Relaxed structures: HgZn5S4Se2

In HgZn5S4Se2, a fraction x of the Zn atoms was replaced by Mg. Every composition used one cell of 12 atoms with 5 of these sites, and the atoms and the lattice relaxed.

HgMgZn4S4Se2 (Cm), relaxed in PBE:
{"group": "Cm", "cell": {"a": 20.826, "b": 3.986, "c": 6.586, "beta": 90.13}, "sites": [["Hg", "2a", 0.1181, 0, 0.0141], ["Mg", "2a", 0.4361, 0, 0.0093], ["S", "2a", 0.1114, 0, 0.4015], ["S", "2a", 0.2308, 0, 0.8633], ["S", "2a", 0.3854, 0.5, 0.865], ["S", "2a", 0.4442, 0, 0.3852], ["Se", "2a", 0.0494, 0.5, 0.8633], ["Se", "2a", 0.2783, 0.5, 0.3652], ["Zn", "2a", 0.0546, 0.5, 0.4914], ["Zn", "2a", 0.2212, 0, 0.5039], ["Zn", "2a", 0.2794, 0.5, 0.9833], ["Zn", "2a", 0.3912, 0.5, 0.5045]]}

HgMg3Zn2S4Se2 (Cm), relaxed in PBE:
{"group": "Cm", "cell": {"a": 21.298, "b": 4.054, "c": 6.619, "beta": 90.03}, "sites": [["Hg", "2a", 0.1183, 0, 0.9939], ["Mg", "2a", 0.0526, 0.5, 0.5158], ["Mg", "2a", 0.2224, 0, 0.4966], ["Mg", "2a", 0.4347, 0, 0.9915], ["S", "2a", 0.112, 0, 0.6033], ["S", "2a", 0.2318, 0, 0.1235], ["S", "2a", 0.3855, 0.5, 0.1354], ["S", "2a", 0.4401, 0, 0.6162], ["Se", "2a", 0.0484, 0.5, 0.1259], ["Se", "2a", 0.2823, 0.5, 0.6377], ["Zn", "2a", 0.2813, 0.5, 0.0142], ["Zn", "2a", 0.3905, 0.5, 0.496]]}

HgMg4ZnS4Se2 (Cm), relaxed in PBE:
{"group": "Cm", "cell": {"a": 21.41, "b": 4.103, "c": 6.655, "beta": 90.18}, "sites": [["Hg", "2a", 0.1155, 0, 0.9918], ["Mg", "2a", 0.0526, 0.5, 0.5177], ["Mg", "2a", 0.2217, 0, 0.4971], ["Mg", "2a", 0.2804, 0.5, 0.0171], ["Mg", "2a", 0.4368, 0, 0.9926], ["S", "2a", 0.1113, 0, 0.604], ["S", "2a", 0.228, 0, 0.1281], ["S", "2a", 0.3893, 0.5, 0.1352], ["S", "2a", 0.4403, 0, 0.6173], ["Se", "2a", 0.0493, 0.5, 0.1288], ["Se", "2a", 0.2828, 0.5, 0.6263], ["Zn", "2a", 0.392, 0.5, 0.4939]]}

HgMg5S4Se2 (Cm), relaxed in PBE:
{"group": "Cm", "cell": {"a": 21.516, "b": 4.146, "c": 6.696, "beta": 90.08}, "sites": [["Hg", "2a", 0.1156, 0, 0.0051], ["Mg", "2a", 0.0545, 0.5, 0.4802], ["Mg", "2a", 0.22, 0, 0.5033], ["Mg", "2a", 0.2791, 0.5, 0.9859], ["Mg", "2a", 0.3926, 0.5, 0.5058], ["Mg", "2a", 0.438, 0, 0.0081], ["S", "2a", 0.1108, 0, 0.3921], ["S", "2a", 0.2279, 0, 0.8713], ["S", "2a", 0.3888, 0.5, 0.8777], ["S", "2a", 0.4438, 0, 0.3784], ["Se", "2a", 0.0501, 0.5, 0.868], ["Se", "2a", 0.2788, 0.5, 0.3741]]}
